Orthorhombic CaAg2TeSe4 from first principles

The starting structure is a calculated one from the Alexandria database (agm004869426).

How was it computed?
We optimised the atoms and lattice with plane-wave r2SCAN in our DFT code, keeping the symmetry. We then ran the hybrid HSE06 (our DFT code) on the result. For comparison we relaxed it with PBEsol (our DFT code) and the machine-learned potential PET-OMAD-S.

Computing times, on virtual CPUs of a shared AMD EPYC server
Method | k-points | One run
r2SCAN (our DFT code) | 6×6×6 | 2.1 min on 2 CPUs
r2SCAN (VASP) | 6×6×6 | not given
PBEsol (our DFT code) | 6×6×6 | 77 s on 2 CPUs
r2SCAN+rVV10 (our DFT code) | 6×6×6 | 76 s on 6 CPUs
HSE06 (our DFT code) | 6×6×6 | 75 s on 16 CPUs
PET-OMAD-S | n/a | under 1 s on 1 CPU
One run is the wall time to compute the 16-atom cell from scratch, at fixed geometry with those k-points, plus any analysis of its bands, orbitals and charges, which differs between methods.

HSE06 tends to make a metal's bands too wide and its moments too large, so a GGA is often nearer to measurement. The density of states is a broadened average over interpolated bands, and can be 20% or more from the value at the Fermi level itself.

Where are the atoms?
data_CaAg2TeSe4
_symmetry_space_group_name_H-M 'Imma'
_symmetry_Int_Tables_number 74
_cell_length_a 8.059
_cell_length_b 8.169
_cell_length_c 11.615
_cell_angle_alpha 90
_cell_angle_beta 90
_cell_angle_gamma 90
loop_
_atom_site_label
_atom_site_fract_x
_atom_site_fract_y
_atom_site_fract_z
Ca1 0 0 0.5
Se1 0 0.0035 0.2477
Se2 0.2416 0.75 0.0054
Ag1 0 0 0
Ag2 0.25 0.25 0.25
Te1 0.25 0.25 0.75

What is known of its stability?
At 0 K, PBEsol finds a vibration that is very soft or unstable.

What does the calculation predict?
Property | Method and value
Formation energy (eV/atom) | r2SCAN gives −0.565, PBEsol gives −0.480, PET-OMAD-S gives −0.484
Volume per atom (Å³) | r2SCAN gives 23.90, PBEsol gives 22.82, PET-OMAD-S gives 22.80
Bulk modulus (GPa) | PBEsol gives 66, PET-OMAD-S gives 60
Density of states within 0.4 eV of E_F (states/eV per atom) | r2SCAN gives 0.37, HSE06 gives 0.22, PBEsol gives 0.44
Shear modulus (GPa) | PBEsol gives 19, PET-OMAD-S gives 20
Debye temperature from elasticity (K) | PBEsol gives 207, PET-OMAD-S gives 207
Highest phonon at Γ (cm⁻¹) | PBEsol gives 221, PET-OMAD-S gives 218

It has no band gap in r2SCAN. It has none in HSE06 either.